Eu2STe (Pmc21)

Eu2STe was built from Pb2STe (Pmc21; itself made from PbTe by substitution) by replacing Pb by Eu.

Method
We optimised the atoms and lattice with plane-wave PBEsol in our DFT code, keeping the symmetry. For comparison we relaxed it with the machine-learned potential SevenNet-l3i5.

Computing times, on virtual CPUs of a shared AMD EPYC server
Method | k-points | One run
PBEsol (our DFT code) | 6×3×3 | 1.7 min on 1 CPU
r2SCAN+SOC (VASP) | 6×3×3 | not given
HLE17 (VASP) | 6×3×3 | not given
SevenNet-l3i5 | n/a | under 1 s on 1 CPU
One run is the wall time to compute the 8-atom cell from scratch, at fixed geometry with those k-points, plus any analysis of its bands, orbitals and charges, which differs between methods.

The formation energy's elemental references include the S8 molecule. PBEsol: Without U the 4f levels lie too near the Fermi level. Bulk Eu2STe was computed with parallel spins. At its relaxed geometry under PBEsol, the lower of two antiparallel starts ends about 35 meV per magnetic atom higher, and no other order was tried.

Structure
The crystal is orthorhombic (Pmc21). Its primitive cell in JSON:
{"lattice_angstrom": [[4.1843, 0.0, 0.0], [0.0, 7.785, 0.0], [0.0, 0.0, 7.4746]], "species": ["S", "S", "Te", "Te", "Eu", "Eu", "Eu", "Eu"], "fractional": [[0.5, 0.9, 0.2909], [0.5, 0.1, 0.7909], [0.0, 0.3412, 0.2394], [0.0, 0.6588, 0.7394], [0.5, 0.4214, 0.9365], [0.5, 0.5786, 0.4365], [0.0, 0.0341, 0.5332], [0.0, 0.9659, 0.0332]]}

Stability
At 0 K, PBEsol finds no imaginary vibration at the zone centre.

Properties
Property | Method and value
Formation energy (eV/atom) | PBEsol gives −1.790, SevenNet-l3i5 gives −1.777
Spin moment per atom (μB) | PBEsol gives 3.50
Volume per atom (Å³) | PBEsol gives 30.44, SevenNet-l3i5 gives 33.07

It has no band gap in PBEsol. HLE17 in the program VASP disagrees on the band gap, giving 1.69 eV. The hybrid HSE06 in our DFT code has no result, as its relaxation didn't settle in 14 steps.